Relaxed structures: KZrAsO5

In KZrAsO5, every K atom was replaced by Li, Na or Au. Each began in the structure of KZrAsO5, and the atoms and the lattice relaxed within its symmetry.

KZrAsO5 (C2/c), relaxed in vdW-DF3-opt1 (Quantum ESPRESSO):
{"group": "C2/c", "cell": {"a": 7.127, "b": 9.414, "c": 7.603, "beta": 115.16}, "sites": [["As", "4e", 0, 0.3138, 0.25], ["K", "4e", 0, 0.3311, 0.75], ["O", "4e", 0, 0.065, 0.75], ["O", "8f", 0.0918, 0.2115, 0.1191], ["O", "8f", 0.1873, 0.4224, 0.4067], ["Zr", "4a", 0, 0, 0]]}

KZrAsO5 (C2/c), relaxed in r2SCAN+rVV10 (our DFT code):
{"group": "C2/c", "cell": {"a": 7.123, "b": 9.412, "c": 7.587, "beta": 115.11}, "sites": [["As", "4e", 0, 0.3136, 0.25], ["K", "4e", 0, 0.3315, 0.75], ["O", "4e", 0, 0.0644, 0.75], ["O", "8f", 0.091, 0.2112, 0.1197], ["O", "8f", 0.1873, 0.4212, 0.4055], ["Zr", "4a", 0, 0, 0]]}

KZrAsO5 (C2/c), relaxed in HSE06 (our DFT code):
{"group": "C2/c", "cell": {"a": 7.206, "b": 9.427, "c": 7.637, "beta": 115.48}, "sites": [["As", "4e", 0, 0.3142, 0.25], ["K", "4e", 0, 0.329, 0.75], ["O", "4e", 0, 0.0603, 0.75], ["O", "8f", 0.0844, 0.2118, 0.1173], ["O", "8f", 0.1889, 0.4219, 0.3986], ["Zr", "4a", 0, 0, 0]]}

KZrAsO5 (C2/c), relaxed in r2SCAN0+SOC (our DFT code):
{"group": "C2/c", "cell": {"a": 7.14, "b": 9.386, "c": 7.588, "beta": 115.34}, "sites": [["As", "4e", 0, 0.3137, 0.25], ["K", "4e", 0, 0.3302, 0.75], ["O", "4e", 0, 0.0623, 0.75], ["O", "8f", 0.0868, 0.2115, 0.1193], ["O", "8f", 0.188, 0.4207, 0.4007], ["Zr", "4a", 0, 0, 0]]}

KZrAsO5 (C2/c), relaxed in AM05 (SIESTA):
{"group": "C2/c", "cell": {"a": 7.201, "b": 9.463, "c": 7.643, "beta": 115.31}, "sites": [["As", "4e", 0, 0.3135, 0.25], ["K", "4e", 0, 0.3303, 0.75], ["O", "4e", 0, 0.0615, 0.75], ["O", "8f", 0.0902, 0.2109, 0.115], ["O", "8f", 0.1898, 0.4236, 0.4068], ["Zr", "4a", 0, 0, 0]]}

LiZrAsO5 (C2/c), relaxed in PBEsol (our DFT code):
{"group": "C2/c", "cell": {"a": 7.816, "b": 8.234, "c": 7.608, "beta": 118.93}, "sites": [["As", "4e", 0, 0.3657, 0.25], ["Li", "4e", 0, 0.3081, 0.75], ["O", "4e", 0, 0.0798, 0.75], ["O", "8f", 0.0032, 0.2494, 0.0679], ["O", "8f", 0.1885, 0.4995, 0.3479], ["Zr", "4a", 0, 0, 0]]}

LiZrAsO5 (C2/c), relaxed in r2SCAN+rVV10 (our DFT code):
{"group": "C2/c", "cell": {"a": 7.809, "b": 8.201, "c": 7.593, "beta": 119.04}, "sites": [["As", "4e", 0, 0.3673, 0.25], ["Li", "4e", 0, 0.3084, 0.75], ["O", "4e", 0, 0.0809, 0.75], ["O", "8f", 0.0011, 0.2515, 0.0676], ["O", "8f", 0.1879, 0.4993, 0.8463], ["Zr", "4a", 0, 0, 0]]}

LiZrAsO5 (C2/c), relaxed in HSE06 (our DFT code):
{"group": "C2/c", "cell": {"a": 7.821, "b": 8.214, "c": 7.613, "beta": 118.97}, "sites": [["As", "4e", 0, 0.3659, 0.25], ["Li", "4e", 0, 0.3082, 0.75], ["O", "4e", 0, 0.0799, 0.75], ["O", "8f", 0.0031, 0.2495, 0.0704], ["O", "8f", 0.1876, 0.498, 0.347], ["Zr", "4a", 0, 0, 0]]}

LiZrAsO5 (C2/c), relaxed in r2SCAN0+SOC (our DFT code):
{"group": "C2/c", "cell": {"a": 7.788, "b": 8.175, "c": 7.581, "beta": 119.05}, "sites": [["As", "4e", 0, 0.3666, 0.25], ["Li", "4e", 0, 0.3085, 0.75], ["O", "4e", 0, 0.0805, 0.75], ["O", "8f", 0.0019, 0.2505, 0.0703], ["O", "8f", 0.1875, 0.4982, 0.3463], ["Zr", "4a", 0, 0, 0]]}

LiZrAsO5 (C2/c), relaxed in AM05 (SIESTA):
{"group": "C2/c", "cell": {"a": 7.817, "b": 8.375, "c": 7.613, "beta": 118.53}, "sites": [["As", "4e", 0, 0.3621, 0.25], ["Li", "4e", 0, 0.3092, 0.75], ["O", "4e", 0, 0.0788, 0.75], ["O", "8f", 0.0093, 0.2467, 0.0675], ["O", "8f", 0.1893, 0.4964, 0.3531], ["Zr", "4a", 0, 0, 0]]}

NaZrAsO5 (C2/c), relaxed in PBEsol (our DFT code):
{"group": "C2/c", "cell": {"a": 7.023, "b": 9.046, "c": 7.527, "beta": 114.54}, "sites": [["As", "4e", 0, 0.323, 0.25], ["Na", "4e", 0, 0.3245, 0.75], ["O", "4e", 0, 0.0749, 0.75], ["O", "8f", 0.0986, 0.2166, 0.1218], ["O", "8f", 0.182, 0.4379, 0.4092], ["Zr", "4a", 0, 0, 0]]}

NaZrAsO5 (C2/c), relaxed in r2SCAN+rVV10 (our DFT code):
{"group": "C2/c", "cell": {"a": 6.92, "b": 9.033, "c": 7.48, "beta": 114.02}, "sites": [["As", "4e", 0, 0.3222, 0.25], ["Na", "4e", 0, 0.3269, 0.75], ["O", "4e", 0, 0.0779, 0.75], ["O", "8f", 0.1056, 0.2154, 0.1272], ["O", "8f", 0.1787, 0.4357, 0.4131], ["Zr", "4a", 0, 0, 0]]}

NaZrAsO5 (C2/c), relaxed in HSE06 (our DFT code):
{"group": "C2/c", "cell": {"a": 7.143, "b": 9.007, "c": 7.549, "beta": 114.93}, "sites": [["As", "4e", 0, 0.3268, 0.25], ["Na", "4e", 0, 0.3228, 0.75], ["O", "4e", 0, 0.0726, 0.75], ["O", "8f", 0.087, 0.2201, 0.1171], ["O", "8f", 0.1834, 0.4413, 0.401], ["Zr", "4a", 0, 0, 0]]}

NaZrAsO5 (C2/c), relaxed in r2SCAN0+SOC (our DFT code):
{"group": "C2/c", "cell": {"a": 7.004, "b": 8.984, "c": 7.492, "beta": 114.46}, "sites": [["As", "4e", 0, 0.3243, 0.25], ["Na", "4e", 0, 0.3247, 0.75], ["O", "4e", 0, 0.0754, 0.75], ["O", "8f", 0.096, 0.2176, 0.1233], ["O", "8f", 0.181, 0.4377, 0.4061], ["Zr", "4a", 0, 0, 0]]}

NaZrAsO5 (C2/c), relaxed in AM05 (SIESTA):
{"group": "C2/c", "cell": {"a": 7.04, "b": 9.118, "c": 7.543, "beta": 114.54}, "sites": [["As", "4e", 0, 0.3222, 0.25], ["Na", "4e", 0, 0.3249, 0.75], ["O", "4e", 0, 0.0736, 0.75], ["O", "8f", 0.1009, 0.2159, 0.1198], ["O", "8f", 0.1824, 0.4381, 0.4131], ["Zr", "4a", 0, 0, 0]]}

AuZrAsO5 (C2/c), unstable to distortion according to a learned potential, relaxed in PBEsol (our DFT code):
{"group": "C2/c", "cell": {"a": 7.925, "b": 8.455, "c": 7.921, "beta": 117.41}, "sites": [["As", "4e", 0, 0.0977, 0.75], ["Au", "4e", 0, 0.4683, 0.75], ["O", "4e", 0, 0.2924, 0.25], ["O", "8f", 0.0931, 0.2319, 0.6544], ["O", "8f", 0.1729, 0.0123, 0.4184], ["Zr", "4d", 0.25, 0.25, 0.5]]}

AuZrAsO5 (C2/c), unstable to distortion according to a learned potential, relaxed in vdW-DF3-opt1 (Quantum ESPRESSO):
{"group": "C2/c", "cell": {"a": 7.885, "b": 8.507, "c": 7.946, "beta": 117.41}, "sites": [["As", "4e", 0, 0.0961, 0.75], ["Au", "4e", 0, 0.4654, 0.75], ["O", "4e", 0, 0.2948, 0.25], ["O", "8f", 0.0889, 0.2291, 0.6505], ["O", "8f", 0.1759, 0.0129, 0.4154], ["Zr", "4d", 0.25, 0.25, 0.5]]}

AuZrAsO5 (C2/c), unstable to distortion according to a learned potential, relaxed in r2SCAN+rVV10 (our DFT code):
{"group": "C2/c", "cell": {"a": 7.623, "b": 8.675, "c": 8.013, "beta": 118.02}, "sites": [["As", "4e", 0, 0.0867, 0.75], ["Au", "4e", 0, 0.4498, 0.75], ["O", "4e", 0, 0.3109, 0.25], ["O", "8f", 0.0639, 0.2119, 0.6262], ["O", "8f", 0.1915, 0.0234, 0.3943], ["Zr", "4d", 0.25, 0.25, 0.5]]}

AuZrAsO5 (C2/c), unstable to distortion according to a learned potential, relaxed in HSE06 (our DFT code):
{"group": "C2/c", "cell": {"a": 7.754, "b": 8.678, "c": 8.0, "beta": 118.16}, "sites": [["As", "4e", 0, 0.0886, 0.75], ["Au", "4e", 0, 0.4518, 0.75], ["O", "4e", 0, 0.3086, 0.25], ["O", "8f", 0.0758, 0.2135, 0.6367], ["O", "8f", 0.183, 0.0224, 0.4007], ["Zr", "4d", 0.25, 0.25, 0.5]]}

AuZrAsO5 (C2/c), unstable to distortion according to a learned potential, relaxed in r2SCAN0+SOC (our DFT code):
{"group": "C2/c", "cell": {"a": 7.651, "b": 8.671, "c": 7.968, "beta": 118.17}, "sites": [["As", "4e", 0, 0.0867, 0.75], ["Au", "4e", 0, 0.4486, 0.75], ["O", "4e", 0, 0.3123, 0.25], ["O", "8f", 0.0698, 0.2103, 0.6315], ["O", "8f", 0.1864, 0.0239, 0.3961], ["Zr", "4d", 0.25, 0.25, 0.5]]}

AuZrAsO5 (C2/c), unstable to distortion according to a learned potential, relaxed in AM05 (SIESTA):
{"group": "C2/c", "cell": {"a": 7.864, "b": 8.586, "c": 8.024, "beta": 117.86}, "sites": [["As", "4e", 0, 0.094, 0.75], ["Au", "4e", 0, 0.4626, 0.75], ["O", "4e", 0, 0.2961, 0.25], ["O", "8f", "1/12", 0.2277, 0.6434], ["O", "8f", 0.1847, 0.0152, 0.4146], ["Zr", "4d", 0.25, 0.25, 0.5]]}
